Trigonal NbBiCl from first principles

This crystal was modelled from NbPCl (P3m1; itself made from NbS2 by substitution) by replacing P by Bi.

How was it computed?
GPAW relaxed the cell in PBE+D3(BJ), with GPAW's PBE PAW data sets, plane waves to 550 eV, Gaussian smearing of 0.1 eV, D3(BJ) dispersion. A copy was also relaxed with optB88-vdW (VASP).

Computing times, on virtual CPUs of a shared server
Method | k-points | One run
PBE+D3(BJ) (GPAW) | 13×13×6 | 1.8 min on 2 CPUs
optB88-vdW (VASP) | 13×13×6 | not given
TPSS (VASP) | 13×13×6 | not given
One run is the wall time to compute the 3-atom cell from scratch, at fixed geometry with those k-points, plus any analysis of its bands, orbitals and charges, which differs between methods.

The cell's proportions changed by 30% as it relaxed. The density of states is a broadened average over interpolated bands, and can be 20% or more from the value at the Fermi level itself. The Fermi velocity is from interpolated bands, which at times puts it 10 to 20% too low.

Where are the atoms?
{"space_group": "P3m1 (No. 156)", "abc_angstrom": [3.235, 3.235, 7.493], "angles": [90, 90, 120], "sites": [["Bi", "1c", 0.6667, 0.3333, 0.7099], ["Cl", "1b", 0.3333, 0.6667, 0.2569], ["Nb", "1a", 0, 0, 0.0332]]}

What does the calculation predict?
Formation energy (eV/atom): PBE+D3(BJ) gives −0.487, optB88-vdW gives −0.531
Volume per atom (Å³): PBE+D3(BJ) gives 22.63, optB88-vdW gives 23.81
Density of states at E_F (states/eV per atom): PBE+D3(BJ) gives 0.57, optB88-vdW gives 0.60
Mean Fermi velocity (10⁵ m/s): PBE+D3(BJ) gives 4.2, optB88-vdW gives 4.1

It has no band gap in PBE+D3(BJ), and the states at the Fermi level are mainly Nb d. Local-orbital vdW-DF2 in the program SIESTA disagrees on the volume per atom, giving 26.71 Å³.